Relaxed structures: Ag4In2SnSb

One point defect at a time was put into Ag4In2SnSb: Sn vacancy; Ag-on-Sn antisite; Sb-on-Sn antisite. The perfect cell has 32 atoms. Its lattice was held, and the atoms relaxed.

A neutral Sn vacancy in Ag4In2SnSb (Pmm2), 32-atom cell, relaxed in PBE (VASP):
{"group": "Imm2", "cell": {"a": 9.064, "b": 12.258, "c": 13.079}, "sites": [["Ag", "4c", 0.226, 0, 0.3189], ["Ag", "4c", 0.2319, 0, 0.9201], ["Ag", "4d", 0, 0.1601, 0.9567], ["Ag", "4d", 0, 0.1623, 0.3215], ["Ag", "4d", 0, 0.248, 0.6521], ["Ag", "4d", 0, 0.3217, 0.125], ["Ag", "4d", 0, 0.3732, 0.4695], ["Ag", "4d", 0, 0.3845, 0.9029], ["In", "8e", 0.2059, 0.1321, 0.5121], ["In", "8e", 0.2099, 0.1286, 0.1182], ["Sb", "8e", 0.2383, 0.2027, 0.8038], ["Sn", "2a", 0, 0, 0.744], ["Sn", "2b", 0, 0.5, 0.2704], ["Sn", "2b", 0, 0.5, 0.6975]]}

A neutral Ag-on-Sn antisite in Ag4In2SnSb (Pmm2), 32-atom cell, relaxed in PBE (VASP):
{"group": "Imm2", "cell": {"a": 9.064, "b": 12.258, "c": 13.079}, "sites": [["Ag", "2a", 0, 0, 0.1804], ["Ag", "4c", 0.2362, 0, 0.3322], ["Ag", "4c", 0.2481, 0, 0.8898], ["Ag", "4d", 0, 0.1351, 0.9555], ["Ag", "4d", 0, 0.1527, 0.3564], ["Ag", "4d", 0, 0.2418, 0.6509], ["Ag", "4d", 0, 0.2918, 0.1341], ["Ag", "4d", 0, 0.3716, 0.4577], ["Ag", "4d", 0, 0.3726, 0.9103], ["In", "8e", 0.2231, 0.1236, 0.5325], ["In", "8e", 0.2414, 0.1284, 0.0975], ["Sb", "8e", 0.2379, 0.2204, 0.8092], ["Sn", "2a", 0, 0, 0.7351], ["Sn", "2b", 0, 0.5, 0.2434], ["Sn", "2b", 0, 0.5, 0.7106]]}

A neutral Sb-on-Sn antisite in Ag4In2SnSb (Pmm2), 32-atom cell, relaxed in PBE (VASP):
{"group": "Imm2", "cell": {"a": 9.064, "b": 12.258, "c": 13.079}, "sites": [["Ag", "4c", 0.2479, 0, 0.8623], ["Ag", "4c", 0.2498, 0.5, 0.8632], ["Ag", "4d", 0, 0.1306, 0.9266], ["Ag", "4d", 0, 0.1362, 0.4232], ["Ag", "4d", 0, 0.2431, 0.1418], ["Ag", "4d", 0, 0.2471, 0.6337], ["Ag", "4d", 0, 0.3663, 0.9165], ["Ag", "4d", 0, 0.3696, 0.4176], ["In", "8e", 0.2444, 0.3774, 0.0659], ["In", "8e", 0.2473, 0.3789, 0.5671], ["Sb", "2a", 0, 0, 0.2288], ["Sb", "8e", 0.2455, 0.2429, 0.8046], ["Sn", "2a", 0, 0, 0.7186], ["Sn", "2b", 0, 0.5, 0.2162], ["Sn", "2b", 0, 0.5, 0.7165]]}
